Computed properties of In2Ga2AsPSb2 (Cm)

This crystal was modelled from InAlNSb (Cm; itself made from InN by substitution) by replacing Al by Ga, then replacing N by As, then replacing 50% of the As by P in an ordered pattern.

How was it computed?
The geometry is from PBEsol (420 eV cutoff) under symmetry constraints. Values from the machine-learned potential PET-MAD-S 1.6 follow a separate relaxation.

Computing times, on virtual CPUs of a shared Intel Xeon (Granite Rapids) server
Method | k-points | One run
PBEsol | 8×5×8 | 3.6 min on 2 CPUs
r2SCAN | 8×5×8 | 2.6 min on 2 CPUs
PET-MAD-S 1.6 | n/a | under 1 s on 1 CPU
One run is the wall time to compute the 8-atom cell from scratch, at fixed geometry with those k-points, plus any analysis of its bands, orbitals and charges, which differs between methods.

The density of states is a broadened average over interpolated bands, and can be 20% or more from the value at the Fermi level itself. The formation energy's elemental references include orthorhombic P.

Where are the atoms?
The crystal is monoclinic (Cm). Its primitive cell in POSCAR format:
In2Ga2AsPSb2
1.0
0 0 4.2508
0.5275 -7.3777 0
7.2778 -3.2389 -2.1254
P As Ga In Sb
1 1 2 2 2
Direct
0.0619 0.6134 0.1238
0.56 0.0955 0.12
0.2331 0.4312 0.4662
0.5121 0.8173 0.0242
0.7447 0.9249 0.4893
0.0028 0.3355 0.0057
0.3218 0.0281 0.6435
0.8036 0.5142 0.6072

What does the calculation predict?
Property | PBEsol | PET-MAD-S 1.6
Formation energy (eV/atom) | −0.105 | −0.241
Volume per atom (Å³) | 27.62 | 27.99
Bulk modulus (GPa) | n/a | 52
Density of states within 0.4 eV of E_F (states/eV per atom) | 0.09 | n/a

It has no band gap in PBEsol.

What is known of its stability?
At 0 K, PBEsol finds no imaginary vibration at the zone centre. Its PBEsol energy of mixing from InGaAsSb and InGaPSb in the Cm structure is +8 meV/atom.